Orthorhombic Cu10Hg4AlGa from first principles

Cu10Hg4AlGa was built from Cu5Zn2Al (I4/mmm) by replacing Zn by Hg, then replacing 50% of the Al by Ga in an ordered pattern.

Method
The geometry is from r2SCAN (our DFT code, 500 eV cutoff) under symmetry constraints. Values from the hybrid HSE06 (our DFT code) and PBEsol (VASP) follow a separate relaxation.

Computing times, on virtual CPUs of a shared AMD EPYC server
Method | k-points | One run
r2SCAN (our DFT code) | 6×5×6 | 2.8 min on 1 CPU
r2SCAN (GPAW) | 6×5×6 | not given
PBEsol (VASP) | 6×5×6 | not given
r2SCAN+D3(BJ)+SOC (our DFT code) | 6×5×6 | 3.5 min on 4 CPUs
mBEEF (VASP) | 6×5×6 | not given
HISS (our DFT code) | 6×5×6 | 73 s on 16 CPUs
HSE06 (our DFT code) | 6×5×6 | 86 s on 16 CPUs
One run is the wall time to compute the 16-atom cell from scratch, at fixed geometry with those k-points, plus any analysis of its bands, orbitals and charges, which differs between methods.

A machine-learned potential finds that this structure, once disturbed, distorts and gains at least 19 meV per atom. HSE06 tends to make a metal's bands too wide and its moments too large, so a GGA is often nearer to measurement. The density of states is a broadened average over interpolated bands, and can be 20% or more from the value at the Fermi level itself. The k-mesh alone changes the proportions of a cell here by 2.8%, so axial ratios and single lattice constants are uncertain by about that much.

Structure
The crystal is orthorhombic (Cmmm). Its primitive cell in fractional coordinates:
a, b, c = 6.077, 5.923, 6.991 Å; α, β, γ = 90°, 115.76°, 90°
Ga 0 0.5 0
Al 0.5 0 0
Cu 0 0 0
Cu 0.5 0.5 0
Cu 0.3539 0.2498 0.212
Cu 0.8581 0.7502 0.212
Cu 0.1419 0.2498 0.788
Cu 0.6461 0.7502 0.788
Cu 0.8581 0.2498 0.212
Cu 0.3539 0.7502 0.212
Cu 0.6461 0.2498 0.788
Cu 0.1419 0.7502 0.788
Hg 0.7437 0.5 0.4874
Hg 0.2477 0 0.4953
Hg 0.7523 0 0.5047
Hg 0.2563 0.5 0.5126

Properties
Property | Method and value
Formation energy (eV/atom) | r2SCAN gives 0.045, HSE06 gives −0.030, PBEsol gives 0.004
Volume per atom (Å³) | r2SCAN gives 14.16, HSE06 gives 14.54, PBEsol gives 13.98
Density of states within 0.4 eV of E_F (states/eV per atom) | r2SCAN gives 0.23, HSE06 gives 0.20, PBEsol gives 0.24

It has no band gap in r2SCAN. It has none in HISS or HSE06 either.

Stability
At 0 K, the machine-learned potential PET-OMAD-S finds it unstable, with imaginary vibration at the zone centre (down to 49i cm⁻¹). In r2SCAN it is unstable against its elements.